Relaxed structures: Mg2GeSiN4

In Mg2GeSiN4, one N atom in 16 (site 3 of 4) was replaced by C, O or S. All runs used one cell of 32 atoms, in which the atoms and the lattice relaxed.

C substituting for N (site 3 of 4) in Mg2GeSiN4 (Pc), 1 in 16, spin-polarized, relaxed in PBE (VASP):
32
Lattice="5.1725 5.4252 -0.0268 -5.1748 5.4275 -0.0091 5.1625 -0.0229 6.5827" pbc="T T T"
N -0.818 4.351 0.688
N 4.355 4.384 0.67
Mg -0.019 0.878 0.829
Si -2.576 4.448 0.817
Si 2.594 4.464 0.801
Mg -0.048 6.296 0.778
N -3.07 6.142 0.914
N 2.066 6.147 0.933
N 2.101 3.569 2.242
N 2.08 9.004 2.253
Ge 2.619 1.753 2.433
Ge 2.551 7.173 2.437
Mg -0.023 3.605 2.464
Mg 5.132 3.64 2.462
N -0.669 7.082 2.618
N 4.412 7.074 2.622
N 1.759 6.474 3.968
C 6.918 6.489 3.953
Mg 2.507 4.525 4.092
Si 0.004 6.387 4.088
Si 5.091 6.393 4.091
Mg 2.605 9.922 4.116
N -0.464 4.677 4.226
N 4.632 4.683 4.229
N 4.618 7.286 5.548
N 4.699 1.84 5.566
Ge 5.169 3.664 5.736
Ge 5.169 9.083 5.728
Mg 2.508 7.202 5.757
Mg 7.777 7.174 5.81
N 1.877 3.722 5.946
N 7.046 3.748 5.934

O substituting for N (site 3 of 4) in Mg2GeSiN4 (Pc), 1 in 16, spin-polarized, relaxed in PBE (VASP):
32
Lattice="5.1862 5.4673 -0.0765 -5.1359 5.4199 0.0355 5.089 -0.0012 6.5393" pbc="T T T"
N 4.367 4.432 0.617
N -0.795 4.356 0.677
Mg -0.03 0.887 0.822
Si -2.553 4.452 0.815
Si 2.608 4.509 0.756
Mg 0.015 6.305 0.759
N -3.048 6.145 0.913
N 2.138 6.211 0.892
N 2.088 3.623 2.192
N 2.132 9.046 2.215
Ge 2.657 1.792 2.376
Mg 5.132 3.687 2.398
Ge 2.602 7.211 2.421
Mg -0.032 3.618 2.464
N -0.568 7.119 2.57
N 4.501 7.099 2.628
N 1.782 6.502 3.945
Mg 2.478 4.542 4.057
Si 0.026 6.413 4.062
Si 5.043 6.383 4.138
Mg 2.552 10.009 4.052
N -0.51 4.719 4.211
N 4.566 4.693 4.181
O 6.716 6.324 4.261
N 4.624 1.863 5.486
N 4.559 7.346 5.525
Ge 5.112 3.683 5.679
Mg 2.478 7.25 5.737
Mg 7.7 7.265 5.698
Ge 5.124 9.147 5.669
N 1.818 3.745 5.906
N 6.988 3.802 5.85

S substituting for N (site 3 of 4) in Mg2GeSiN4 (Pc), 1 in 16, spin-polarized, relaxed in PBE (VASP):
32
Lattice="5.2485 5.4997 -0.0051 -5.2347 5.4866 0.0012 5.2374 0.0041 6.6349" pbc="T T T"
N -0.86 4.412 0.703
N 4.394 4.456 0.697
Si -2.642 4.478 0.839
Si 2.619 4.548 0.812
Mg -0.004 6.37 0.799
Mg -0.047 0.868 0.862
N -3.236 6.108 0.91
N 2.12 6.246 0.948
Ge 2.897 1.976 1.995
N 2.072 3.723 2.275
N 2.133 9.072 2.303
Mg -0.023 3.657 2.49
Mg 5.244 3.715 2.508
Ge 2.562 7.237 2.491
N -0.544 7.179 2.691
N 4.448 7.174 2.68
S 7.145 6.62 3.967
N 1.82 6.551 4.061
Mg 2.5 4.558 4.161
Si 0.052 6.469 4.177
Si 4.986 6.471 4.174
Mg 2.742 9.88 4.153
N -0.433 4.743 4.298
N 4.643 4.754 4.29
N 4.805 1.903 5.641
N 4.651 7.402 5.613
Ge 5.241 3.751 5.804
Ge 5.248 9.207 5.833
Mg 2.521 7.302 5.878
N 1.881 3.76 6.033
N 7.126 3.852 5.989
Mg 8.001 7.408 6.019
